Relaxed structures: GaAs

One point defect at a time was put into GaAs: As vacancy; Ga-on-As antisite. The perfect cell has 54 atoms. Its lattice was held, and the atoms relaxed.

A neutral As vacancy in GaAs (F-43m), 54-atom cell, relaxed in PBE (GPAW):
{"group": "Imm2", "cell": {"a": 12.235, "b": 12.235, "c": 17.303}, "sites": [["As", "2b", 0, 0.5, 0.5836], ["As", "2b", 0, 0.5, 0.917], ["As", "4c", 0.164, 0, 0.7542], ["As", "4c", 0.1658, 0, 0.4166], ["As", "4c", 0.1659, 0, 0.0867], ["As", "4d", 0, 0.1664, 0.9192], ["As", "4d", 0, 0.1678, 0.5841], ["As", "4d", 0, 0.1774, 0.2552], ["As", "8e", 0.162, 0.3366, 0.4155], ["As", "8e", 0.1668, 0.3328, 0.7513], ["As", "8e", 0.167, 0.3311, 0.0842], ["Ga", "2a", 0, 0, 0.0033], ["Ga", "2a", 0, 0, 0.3318], ["Ga", "2a", 0, 0, 0.6658], ["Ga", "4c", 0.1671, 0.5, 0.8339], ["Ga", "4c", 0.1695, 0.5, 0.5016], ["Ga", "4c", 0.1831, 0.5, 0.1615], ["Ga", "4d", 0, 0.3347, 0.0009], ["Ga", "4d", 0, 0.3347, 0.6679], ["Ga", "4d", 0, 0.3691, 0.3223], ["Ga", "8e", 0.1635, 0.1662, 0.1705], ["Ga", "8e", 0.1641, 0.1682, 0.4983], ["Ga", "8e", 0.1679, 0.1687, 0.837]]}

A neutral Ga-on-As antisite in GaAs (F-43m), 54-atom cell, spin-polarized, relaxed in PBE (GPAW):
{"group": "F-43m", "cell": {"a": 17.303}, "sites": [["As", "16e", 0.1666, 0.1666, 0.6666], ["As", "16e", 0.1667, 0.1667, 0.3333], ["As", "24f", 0, 0, 0.3332], ["As", "48h", 0.0002, 0.1668, 0.8332], ["Ga", "4a", 0, 0, 0], ["Ga", "4c", 0.25, 0.25, 0.25], ["Ga", "16e", 0.083, 0.083, 0.917], ["Ga", "16e", 0.0832, 0.0832, 0.5832], ["Ga", "24g", 0.0834, 0.25, 0.75], ["Ga", "48h", 0.0834, 0.0834, 0.2499]]}
